Relaxed structures: Li9Al4

Films of Li9Al4 with (100) faces were cut to different thicknesses. Each has the bulk's composition, and bare surfaces. Indices refer to the conventional cell of the ordered crystal (P-1). On the cubic axes of the simpler crystal in which Li and Al aren't told apart, (100) is of the type {851}. The in-plane lattice was held at the bulk's, and all atoms relaxed.

Li9Al4 (P-1), relaxed in PBE (GPAW):
{"group": "P-1", "cell": {"a": 4.471, "b": 5.384, "c": 9.602, "alpha": 105.01, "beta": 103.21, "gamma": 90.08}, "sites": [["Al", "2i", 0.1509, 0.2174, 0.3018], ["Al", "2i", 0.3856, 0.0672, 0.7718], ["Li", "1a", 0, 0, 0], ["Li", "2i", 0.0851, 0.6383, 0.1699], ["Li", "2i", 0.2325, 0.8424, 0.4654], ["Li", "2i", 0.3077, 0.4734, 0.6154], ["Li", "2i", 0.4565, 0.6748, 0.9127]]}

The (100) surface of Li9Al4 (P-1), 4.3 Å film, relaxed in PBE (GPAW):
13
Lattice="5.3842 -0.0003 0 -2.4865 9.2744 0 0 0 16.9657" pbc="T T F"
Li 1.228 0.416 6.353
Li 2.254 3.151 6.726
Al 3.836 0.892 7.293
Li 0.444 7.286 7.348
Li -0.322 4.279 7.632
Al 2.372 5.426 8.301
Li 2.892 8.214 8.483
Al 0.514 1.728 8.665
Li 3.209 2.875 9.334
Li -0.044 9.142 9.617
Al -0.949 6.262 9.673
Li 0.633 4.003 10.239
Li 1.659 6.738 10.612

The (100) surface of Li9Al4 (P-1), 8.7 Å film, relaxed in PBE (GPAW):
26
Lattice="5.3842 -0.0003 0 -2.4865 9.2744 0 0 0 21.3094" pbc="T T F"
Li 1.707 0.27 6.404
Al 4.47 1.407 6.934
Li 1.989 2.916 6.996
Li -0.483 4.121 7.444
Al 2.517 5.547 7.937
Li -0.056 6.791 7.961
Li 2.762 8.246 8.435
Li 2.947 0.415 8.881
Al 0.473 1.609 9.139
Li 3.373 3.013 9.451
Li 0.97 4.299 9.809
Al -1.495 5.73 10.151
Li 1.376 6.897 10.47
Li -0.982 8.471 10.839
Al 4.375 0.364 11.159
Li 1.911 1.794 11.5
Li -0.492 3.081 11.859
Al 2.408 4.485 12.17
Li -0.067 5.679 12.428
Li 3.016 7.121 12.874
Li 0.451 8.577 13.349
Al 0.364 0.547 13.372
Li 3.364 1.973 13.865
Li 0.892 3.178 14.313
Al 3.796 4.686 14.375
Li 1.174 5.824 14.905

The (100) surface of Li9Al4 (P-1), 13.0 Å film, relaxed in PBE (GPAW):
39
Lattice="5.3842 -0.0003 0 -2.4865 9.2744 0 0 0 25.6531" pbc="T T F"
Li 1.664 0.257 6.413
Al 4.393 1.376 6.905
Li 1.972 2.936 7.004
Li -0.537 4.111 7.432
Al 2.471 5.57 7.899
Li -0.096 6.781 7.943
Li 2.757 8.25 8.484
Li 2.923 0.429 8.914
Al 0.436 1.633 9.093
Li 3.359 3.024 9.532
Li 0.943 4.32 9.795
Al -1.539 5.746 10.137
Li 1.338 6.919 10.47
Li -0.997 8.447 10.856
Al 4.439 0.461 11.164
Li 1.844 1.777 11.472
Li -0.473 3.121 11.9
Al 2.446 4.521 12.148
Li -0.129 5.711 12.477
Li 2.886 7.154 12.827
Li 0.518 8.597 13.176
Al 0.429 0.513 13.505
Li 3.348 1.912 13.754
Li 1.031 3.257 14.182
Al 3.82 4.573 14.489
Li 1.386 5.861 14.797
Li -0.949 7.389 15.183
Al 1.928 8.562 15.516
Li 1.932 0.713 15.858
Li -0.483 2.01 16.121
Al 2.439 3.401 16.56
Li -0.047 4.605 16.739
Li 3.016 6.058 17.169
Li 0.485 7.527 17.71
Al -2.083 8.738 17.754
Li 3.412 0.922 18.221
Li 0.903 2.097 18.649
Al 3.866 3.657 18.749
Li 1.211 4.777 19.241
